Trigonal Cd5Mg3Se6Te2 from first principles

This crystal was built from Cd5Zn3Se6Te2 (R3m; itself made from CdSe by substitution) by replacing Zn by Mg.

Method
We optimised the atoms and lattice with plane-wave r2SCAN in our DFT code, keeping the symmetry. We then ran the hybrid HSE06 (our DFT code) on the result. For comparison we relaxed it with PBEsol (our DFT code).

Computing times, on virtual CPUs of a shared AMD EPYC server
Method | k-points | One run
r2SCAN (our DFT code) | 7×7×7 | 4 min on 2 CPUs
r2SCAN (VASP) | 7×7×7 | not given
PBEsol (our DFT code) | 7×7×7 | 2.5 min on 2 CPUs
HSE06 (our DFT code) | 4×4×4 | 78 s on 8 CPUs
CAM-B3LYP (our DFT code) | 4×4×4 | 3.2 min on 8 CPUs
One run is the wall time to compute the 16-atom cell from scratch, at fixed geometry with those k-points, plus any analysis of its bands, orbitals and charges, which differs between methods.

Spin-orbit coupling is left out of the properties listed below, though the crystal holds Te.

Structure
data_Cd5Mg3Se6Te2
_symmetry_space_group_name_H-M 'R3m'
_symmetry_Int_Tables_number 160
_cell_length_a 4.366
_cell_length_b 4.366
_cell_length_c 85.604
_cell_angle_alpha 90
_cell_angle_beta 90
_cell_angle_gamma 120
loop_
_atom_site_label
_atom_site_fract_x
_atom_site_fract_y
_atom_site_fract_z
Mg1 0 0 0.8703
Mg2 0 0 0.7493
Mg3 0 0 0.377
Se1 0 0 0.6604
Se2 0 0 0.5285
Se3 0 0 0.1538
Se4 0 0 0.7793
Se5 0 0 0.4072
Se6 0 0 0.0351
Cd1 0 0 0.0039
Cd2 0 0 0.6295
Cd3 0 0 0.2499
Cd4 0 0 0.4973
Cd5 0 0 0.1228
Te1 0 0 0.2827
Te2 0 0 0.903

Stability
At 0 K, the machine-learned potential PET-MAD-S 1.6 finds no imaginary vibration in a supercell of 64 atoms.

Properties
Property | r2SCAN | HSE06 | PBEsol
Band gap (eV) | 0.71 | 1.05 | 0.20
Formation energy (eV/atom) | −0.949 | n/a | −0.739
Volume per atom (Å³) | 29.45 | n/a | 28.87
Harmonic-mean electron mass (m_e) | 0.141 | n/a | n/a

In r2SCAN the gap is direct; the valence edge is mainly Te p; the conduction edge is mainly Cd s and Se s. CAM-B3LYP typically makes a semiconductor's gap 2.5 eV too wide. The hybrid CAM-B3LYP in our DFT code disagrees on the band gap, giving 3.42 eV.